Monoclinic Hf2NbGeO8 from first principles

Hf2NbGeO8 was built from Hf2ZrTiO8 (C2/m; itself made from HfO2 by substitution) by replacing Ti by Ge, then replacing Zr by Nb.

How was it computed?
VASP relaxed the cell in PBEsol, with PBE PAW potentials (O, Ge_d, Nb_sv, Hf_pv), a 520 eV cutoff, Gaussian smearing of 0.1 eV. A copy was also relaxed with the machine-learned potential SevenNet-0.

Computing times, on virtual CPUs of a shared server
Method | k-points | One run
PBEsol (VASP) | 9×9×5 | 4.3 min on 8 CPUs
SevenNet-0 | n/a | under 1 s on 1 CPU
One run is the wall time to compute the 12-atom cell from scratch, at fixed geometry with those k-points, plus any analysis of its bands, orbitals and charges, which differs between methods.

A machine-learned potential finds that this structure, once disturbed, distorts and gains at least 114 meV per atom.

Where are the atoms?
data_Hf2NbGeO8
_symmetry_space_group_name_H-M 'C2/m'
_symmetry_Int_Tables_number 12
_cell_length_a 11.667
_cell_length_b 3.518
_cell_length_c 6.074
_cell_angle_alpha 90
_cell_angle_beta 99.58
_cell_angle_gamma 90
loop_
_atom_site_label
_atom_site_fract_x
_atom_site_fract_y
_atom_site_fract_z
O1 0.0577 0 0.1976
O2 0.1874 0 0.5682
O3 0.4361 0 0.324
O4 0.6824 0 0.0579
Ge1 0 0.5 0
Nb1 0 0 0.5
Hf1 0.248 0 0.2475

What does the calculation predict?
Method | Formation energy (eV/atom) | Volume per atom (Å³) | Bulk modulus (GPa)
PBEsol | −2.750 | 10.24 | n/a
SevenNet-0 | −2.632 | 10.88 | 195

It has no band gap in PBEsol, and the states at the Fermi level are mainly O p, Nb d and Ge s.

What is known of its stability?
At 0 K, SevenNet-0 finds it unstable, with imaginary vibration at the zone centre (down to 160i cm⁻¹).